Relaxed structures: Hf4Zr3N7

One point defect at a time was put into Hf4Zr3N7: N vacancy (site 4 of 4); Zr vacancy (site 1 of 2); Zr-on-Hf antisite (site 2 of 2). The perfect cell has 42 atoms. Its lattice was held, and the atoms relaxed.

Hf4Zr3N7 (C2/m), relaxed in r2SCAN:
{"group": "C2/m", "cell": {"a": 5.569, "b": 3.215, "c": 18.546, "beta": 95.74}, "sites": [["Hf", "4i", 0.1425, 0.5, 0.9281], ["Hf", "4i", 0.2142, 0, 0.643], ["N", "2a", 0, 0, 0], ["N", "4i", 0.0704, 0.5, 0.7115], ["N", "4i", 0.1417, 0, 0.4251], ["N", "4i", 0.2129, 0.5, 0.1388], ["Zr", "2d", 0, 0.5, 0.5], ["Zr", "4i", 0.0709, 0, 0.2132]]}

Hf4Zr3N7 (C2/m), relaxed in PBEsol:
{"group": "C2/m", "cell": {"a": 5.537, "b": 3.197, "c": 18.407, "beta": 95.75}, "sites": [["Hf", "4i", 0.1426, 0.5, 0.9284], ["Hf", "4i", 0.2143, 0, 0.643], ["N", "2a", 0, 0, 0], ["N", "4i", 0.0707, 0.5, 0.7121], ["N", "4i", 0.142, 0, 0.4259], ["N", "4i", 0.2132, 0.5, 0.1397], ["Zr", "2d", 0, 0.5, 0.5], ["Zr", "4i", 0.071, 0, 0.2135]]}

A neutral N vacancy (site 4 of 4) in Hf4Zr3N7 (C2/m), 42-atom cell, relaxed in r2SCAN:
{"group": "C2/m", "cell": {"a": 5.569, "b": 9.646, "c": 18.546, "beta": 95.74}, "sites": [["Hf", "4i", 0.1343, 0.5, 0.9284], ["Hf", "4i", 0.2147, 0, 0.643], ["Hf", "8j", 0.1465, 0.1706, 0.9286], ["Hf", "8j", 0.214, 0.3331, 0.6431], ["N", "4g", 0, 0.3334, 0], ["N", "4i", 0.072, 0.5, 0.712], ["N", "4i", 0.1418, 0, 0.4249], ["N", "4i", 0.2145, 0.5, 0.1395], ["N", "8j", 0.0698, 0.1662, 0.7119], ["N", "8j", 0.1418, 0.3333, 0.4253], ["N", "8j", 0.2131, 0.1663, 0.1397], ["Zr", "2d", 0, 0.5, 0.5], ["Zr", "4h", 0, 0.1664, 0.5], ["Zr", "4i", 0.0702, 0, 0.2126], ["Zr", "8j", 0.0715, 0.3335, 0.2128]]}

A neutral N vacancy (site 4 of 4) in Hf4Zr3N7 (C2/m), 42-atom cell, relaxed in PBEsol:
{"group": "C2/m", "cell": {"a": 5.537, "b": 9.59, "c": 18.407, "beta": 95.75}, "sites": [["Hf", "4i", 0.1322, 0.5, 0.928], ["Hf", "4i", 0.2146, 0, 0.643], ["Hf", "8j", 0.1474, 0.1716, 0.9282], ["Hf", "8j", 0.214, 0.3331, 0.643], ["N", "4g", 0, 0.3334, 0], ["N", "4i", 0.0723, 0.5, 0.7125], ["N", "4i", 0.142, 0, 0.4259], ["N", "4i", 0.215, 0.5, 0.14], ["N", "8j", 0.0699, 0.1661, 0.7124], ["N", "8j", 0.1421, 0.3333, 0.4261], ["N", "8j", 0.2129, 0.1661, 0.1401], ["Zr", "2d", 0, 0.5, 0.5], ["Zr", "4h", 0, 0.1665, 0.5], ["Zr", "4i", 0.0705, 0, 0.2127], ["Zr", "8j", 0.0715, 0.3334, 0.2133]]}

A neutral Zr vacancy (site 1 of 2) in Hf4Zr3N7 (C2/m), 42-atom cell, relaxed in r2SCAN:
41
Lattice="-4.823 -2.7846 0 -4.823 2.7846 0 1.6077 -0.9282 -18.4527" pbc="T T T"
N -1.609 -0.928 -18.447
Hf -3.205 -1.852 -17.153
Hf -1.606 0.918 -17.153
Hf -4.837 0.936 -17.149
N -4.82 -2.782 -15.911
N -6.431 -0.004 -15.911
N -3.217 0.001 -15.905
Zr -8.037 -0.92 -14.529
Zr -4.829 -0.933 -14.529
Zr -1.602 -0.931 -14.511
N -6.43 -1.853 -13.124
N -3.218 -1.858 -13.124
N -4.822 0.928 -13.125
Hf -3.216 0 -11.882
Hf -4.822 -2.784 -11.848
Hf -6.431 -0.001 -11.848
N -8.037 -0.927 -10.596
N -4.824 -0.93 -10.596
N -1.605 -0.93 -10.593
Zr -3.217 -1.831 -9.204
Zr -4.796 0.912 -9.206
Zr -1.631 0.917 -9.204
N -6.43 -0.001 -7.825
N -3.216 0.001 -7.83
N 0.001 0 -7.825
Hf -4.773 -0.9 -6.522
Hf -1.654 -0.901 -6.531
Hf -3.215 1.799 -6.522
N -3.215 -1.926 -5.336
N -6.37 -1.822 -5.336
N -4.88 0.961 -5.337
Zr -6.43 0.006 -3.93
Zr -0.005 -0.003 -3.93
N -4.874 -0.956 -2.557
N -1.557 -0.957 -2.558
N -8.04 -0.871 -2.557
Hf -3.214 -1.788 -1.386
Hf -4.767 0.896 -1.378
Hf -1.666 0.893 -1.386
N -6.432 0.001 -0.023
N -0.002 0.001 -0.023

A neutral Zr vacancy (site 1 of 2) in Hf4Zr3N7 (C2/m), 42-atom cell, relaxed in PBEsol:
41
Lattice="-4.7949 -2.7683 0 -4.7949 2.7683 0 1.5983 -0.9228 -18.3138" pbc="T T T"
N -1.599 -0.923 -18.312
Hf -3.187 -1.841 -17.026
Hf -4.807 0.93 -17.023
Hf -1.597 0.912 -17.026
N -4.793 -2.767 -15.771
N -6.394 -0.003 -15.771
N -3.198 0.001 -15.768
Zr -7.991 -0.919 -14.415
Zr -4.798 -0.925 -14.415
Zr -1.596 -0.924 -14.398
N -6.393 -1.843 -13.039
N -3.199 -1.847 -13.039
N -4.794 0.922 -13.04
Hf -4.794 -2.768 -11.762
Hf -6.393 -0.001 -11.762
Hf -3.197 0 -11.784
N -7.991 -0.922 -10.502
N -4.796 -0.924 -10.502
N -1.597 -0.924 -10.501
Zr -3.198 -1.829 -9.135
Zr -4.778 0.913 -9.136
Zr -1.613 0.916 -9.135
N -6.393 -0.001 -7.775
N -3.197 0 -7.794
N 0.001 0 -7.775
Hf -4.747 -0.895 -6.477
Hf -1.644 -0.896 -6.484
Hf -3.196 1.79 -6.477
N -3.196 -1.906 -5.284
N -6.341 -1.816 -5.284
N -4.846 0.952 -5.285
Zr -6.393 0.004 -3.908
Zr -0.003 -0.003 -3.908
N -7.992 -0.871 -2.551
N -4.84 -0.948 -2.551
N -1.553 -0.949 -2.551
Hf -3.196 -1.783 -1.369
Hf -4.743 0.893 -1.363
Hf -1.652 0.891 -1.369
N -6.394 0.001 -0.026
N -0.001 0 -0.026

A neutral Zr-on-Hf antisite (site 2 of 2) in Hf4Zr3N7 (C2/m), 42-atom cell, relaxed in r2SCAN:
42
Lattice="-4.823 -2.7846 0 -4.823 2.7846 0 1.6077 -0.9282 -18.4527" pbc="T T T"
N -4.823 -0.928 -18.45
N -1.608 -0.929 -18.45
Hf -3.214 -1.858 -17.127
Hf -4.821 0.928 -17.127
Hf -1.607 0.928 -17.125
N -6.43 0 -15.892
N -3.215 0 -15.892
N 0 0 -15.891
Zr -4.824 -0.928 -14.518
Zr -1.608 -0.928 -14.518
Zr -3.216 1.857 -14.519
N -3.215 -1.856 -13.13
N -4.823 0.928 -13.13
N -1.607 0.928 -13.13
Hf -6.432 -0.001 -11.87
Hf -3.215 0.001 -11.87
Hf 0.002 -0.001 -11.871
N -4.824 -0.929 -10.608
N -1.607 -0.927 -10.608
N -3.215 1.856 -10.614
Zr -3.216 -1.865 -9.227
Zr -4.816 0.932 -9.227
Zr -1.614 0.932 -9.227
N -6.403 0.016 -7.865
N -3.215 -0.032 -7.865
N -0.029 0.017 -7.864
Hf -4.823 -0.927 -6.585
Hf -1.608 -0.928 -6.585
Zr -3.216 1.857 -6.591
N -3.216 -1.825 -5.304
N -4.85 0.913 -5.304
N -1.581 0.913 -5.304
Zr -6.438 -0.005 -3.933
Zr -3.215 0.009 -3.933
Zr 0.01 -0.006 -3.934
N -4.823 -0.929 -2.562
N -1.607 -0.928 -2.562
N -3.216 1.857 -2.555
Hf -3.216 -1.858 -1.322
Hf -4.822 0.93 -1.322
Hf -1.612 0.931 -1.322
N -0.001 0 0.002

A neutral Zr-on-Hf antisite (site 2 of 2) in Hf4Zr3N7 (C2/m), 42-atom cell, relaxed in PBEsol:
42
Lattice="-4.7949 -2.7683 0 -4.7949 2.7683 0 1.5983 -0.9228 -18.3138" pbc="T T T"
N -4.795 -0.923 -18.312
N -1.598 -0.923 -18.312
Hf -3.196 -1.847 -17.002
Hf -4.794 0.923 -17.002
Hf -1.598 0.922 -17.001
N -6.393 0 -15.755
N -3.197 0 -15.755
N 0 0 -15.755
Zr -4.795 -0.923 -14.403
Zr -1.599 -0.922 -14.403
Zr -3.197 1.846 -14.404
N -3.196 -1.845 -13.044
N -4.795 0.923 -13.044
N -1.598 0.923 -13.044
Hf -6.394 -0.001 -11.78
Hf -3.196 0.001 -11.78
Hf 0.002 -0.001 -11.78
N -4.795 -0.923 -10.515
N -1.598 -0.922 -10.515
N -3.196 1.845 -10.518
Zr -3.197 -1.851 -9.159
Zr -4.79 0.926 -9.159
Zr -1.603 0.925 -9.158
N -6.371 0.013 -7.817
N -3.197 -0.026 -7.817
N -0.023 0.013 -7.816
Hf -4.795 -0.922 -6.536
Hf -1.599 -0.923 -6.536
Zr -3.197 1.846 -6.539
N -3.197 -1.82 -5.256
N -4.817 0.91 -5.256
N -1.576 0.91 -5.256
Zr -6.398 -0.003 -3.909
Zr -3.196 0.006 -3.909
Zr 0.006 -0.004 -3.909
N -4.795 -0.923 -2.558
N -1.598 -0.923 -2.558
N -3.197 1.846 -2.554
Hf -3.197 -1.847 -1.308
Hf -4.794 0.924 -1.308
Hf -1.601 0.924 -1.308
N 0 0 0.002
